Relaxed structures: ScGe2BiTe5

The amount of Al in ScGe2BiTe5 was varied, by putting it in place of one Ge atom (site 1 of 2) in cells of 36 and 18 atoms. In each cell the atoms and the lattice relaxed.

ScGe2BiTe5 (R3m), relaxed in rev-vdW-DF2 (Quantum ESPRESSO):
{"group": "R3m", "cell": {"a": 4.183, "c": 53.937}, "sites": [["Bi", "3a", 0, 0, 0.3084], ["Ge", "3a", 0, 0, 0.0914], ["Ge", "3a", 0, 0, 0.493], ["Sc", "3a", 0, 0, 0.8997], ["Te", "3a", 0, 0, 0.0086], ["Te", "3a", 0, 0, 0.2034], ["Te", "3a", 0, 0, 0.3977], ["Te", "3a", 0, 0, 0.5989], ["Te", "3a", 0, 0, 0.7989]]}

ScGe2BiTe5 (R3m), relaxed in LDA (VASP):
{"group": "R3m", "cell": {"a": 4.104, "c": 52.448}, "sites": [["Bi", "3a", 0, 0, 0.3086], ["Ge", "3a", 0, 0, 0.0924], ["Ge", "3a", 0, 0, 0.4934], ["Sc", "3a", 0, 0, 0.8992], ["Te", "3a", 0, 0, 0.0099], ["Te", "3a", 0, 0, 0.2017], ["Te", "3a", 0, 0, 0.3979], ["Te", "3a", 0, 0, 0.5985], ["Te", "3a", 0, 0, 0.7983]]}

Al substituting for Ge (site 1 of 2) in ScGe2BiTe5 (R3m), 12.5% Al, relaxed in r2SCAN+rVV10 (VASP):
{"group": "R3m", "cell": {"a": 8.333, "c": 54.087}, "sites": [["Al", "3a", 0, 0, 0.0909], ["Bi", "3a", 0, 0, 0.3079], ["Bi", "9b", 0.0006, 0.5003, 0.3076], ["Ge", "3a", 0, 0, 0.4919], ["Ge", "9b", 0.0011, 0.5005, 0.4934], ["Ge", "9b", 0.0033, 0.5017, 0.0928], ["Sc", "3a", 0, 0, 0.8992], ["Sc", "9b", 0.1667, 0.3335, 0.2326], ["Te", "3a", 0, 0, 0.0072], ["Te", "3a", 0, 0, 0.203], ["Te", "3a", 0, 0, 0.399], ["Te", "3a", 0, 0, 0.5985], ["Te", "3a", 0, 0, 0.7997], ["Te", "9b", 0.0001, 0.5, 0.5986], ["Te", "9b", 0.0006, 0.5003, 0.2027], ["Te", "9b", 0.008, 0.504, 0.7988], ["Te", "9b", 0.1671, 0.3341, 0.3409], ["Te", "9b", 0.1677, 0.3354, 0.7335]]}

Al substituting for Ge (site 1 of 2) in ScGe2BiTe5 (R3m), 12.5% Al, relaxed in rev-vdW-DF2 (Quantum ESPRESSO):
{"group": "R3m", "cell": {"a": 8.341, "c": 53.801}, "sites": [["Al", "3a", 0, 0, 0.0905], ["Bi", "3a", 0, 0, 0.3084], ["Bi", "9b", 0.0006, 0.5003, 0.308], ["Ge", "3a", 0, 0, 0.4923], ["Ge", "9b", 0.0011, 0.5006, 0.4938], ["Ge", "9b", 0.0036, 0.5018, 0.0926], ["Sc", "3a", 0, 0, 0.8993], ["Sc", "9b", 0.1667, 0.3334, 0.2327], ["Te", "3a", 0, 0, 0.0083], ["Te", "3a", 0, 0, 0.2027], ["Te", "3a", 0, 0, 0.398], ["Te", "3a", 0, 0, 0.5984], ["Te", "3a", 0, 0, 0.7993], ["Te", "9b", 0.0002, 0.5001, 0.5985], ["Te", "9b", 0.0008, 0.5004, 0.2024], ["Te", "9b", 0.008, 0.504, 0.7984], ["Te", "9b", 0.167, 0.3341, 0.3419], ["Te", "9b", 0.1677, 0.3354, 0.7326]]}

Al substituting for Ge (site 1 of 2) in ScGe2BiTe5 (R3m), 25% Al, relaxed in r2SCAN+rVV10 (VASP):
18
Lattice="2.0808 3.604 0 -2.0808 3.604 0 -2.0808 -1.2013 36.0161" pbc="T T T"
Bi 0 4.805 1.42
Te 0 2.403 3.736
Sc -2.081 3.604 5.493
Te 0 4.805 7.118
Ge 0 2.403 9.435
Te -2.081 3.604 10.966
Al 0 4.805 13.019
Te 0 2.403 14.323
Te 0 4.805 17.508
Bi 0 2.403 19.305
Te -2.081 3.604 21.598
Sc -2.081 1.201 23.379
Te 0 2.403 24.974
Ge -2.081 3.604 27.394
Te -2.081 1.201 28.851
Ge 0 2.403 31.077
Te -2.081 3.604 32.509
Te 0 2.403 35.642

Al substituting for Ge (site 1 of 2) in ScGe2BiTe5 (R3m), 25% Al, relaxed in rev-vdW-DF2 (Quantum ESPRESSO):
18
Lattice="2.0815 3.6052 0 -2.0815 3.6052 0 -2.0815 -1.2017 35.8393" pbc="T T T"
Bi 0 4.807 1.388
Te 0 2.403 3.729
Sc -2.081 3.605 5.467
Te 0 4.807 7.105
Ge 0 2.403 9.371
Te -2.081 3.605 10.936
Al 0 4.807 12.963
Te 0 2.403 14.305
Te 0 4.807 17.367
Bi 0 2.403 19.191
Te -2.081 3.605 21.504
Sc -2.081 1.202 23.264
Te 0 2.403 24.869
Ge -2.081 3.605 27.229
Te -2.081 1.202 28.721
Ge 0 2.403 30.927
Te -2.081 3.605 32.395
Te 0 2.403 35.407
